Relaxed structures: NiO

The outermost plane of Ni on both faces of a (001) film of NiO was replaced by Mg, Zn or Cd. The film has 8 atoms in its cell. They relaxed, at the in-plane lattice that an earlier step gave it.

A (001) film of NiO, about 8 Å thick, spin-polarized, not the ground state, relaxed in PBE (VASP):
8
Lattice="2.9791 0 0 0 2.9791 0 0 0 19.3183" pbc="T T F"
O 0 0 6.491
Ni 1.49 1.49 6.484
Ni 0 0 8.565
O 1.49 1.49 8.574
O 0 0 10.745
Ni 1.49 1.49 10.753
Ni 0 0 12.834
O 1.49 1.49 12.827

A (001) film of NiO, about 8 Å thick, with Mg for the outermost Ni, spin-polarized, relaxed in PBE (VASP):
8
Lattice="2.9791 0 0 0 2.9791 0 0 0 19.3473" pbc="T T F"
O 0 0 6.457
Mg 1.49 1.49 6.558
Ni 0 0 8.611
O 1.49 1.49 8.64
O 0 0 10.707
Ni 1.49 1.49 10.737
Mg 0 0 12.79
O 1.49 1.49 12.89

A (001) film of NiO, about 8 Å thick, with Zn for the outermost Ni, spin-polarized, relaxed in PBE (VASP):
8
Lattice="2.9791 0 0 0 2.9791 0 0 0 19.3473" pbc="T T F"
O 0 0 6.433
Zn 1.49 1.49 6.476
Ni 0 0 8.601
O 1.49 1.49 8.645
O 0 0 10.702
Ni 1.49 1.49 10.746
Zn 0 0 12.872
O 1.49 1.49 12.915

A (001) film of NiO, about 8 Å thick, with Cd for the outermost Ni, relaxed in PBE (VASP):
8
Lattice="2.9791 0 0 0 2.9791 0 0 0 19.3473" pbc="T T F"
Cd 1.49 1.49 5.858
O 0 0 6.745
Ni 0 0 8.617
O 1.49 1.49 8.796
O 0 0 10.552
Ni 1.49 1.49 10.73
O 1.49 1.49 12.603
Cd 0 0 13.489
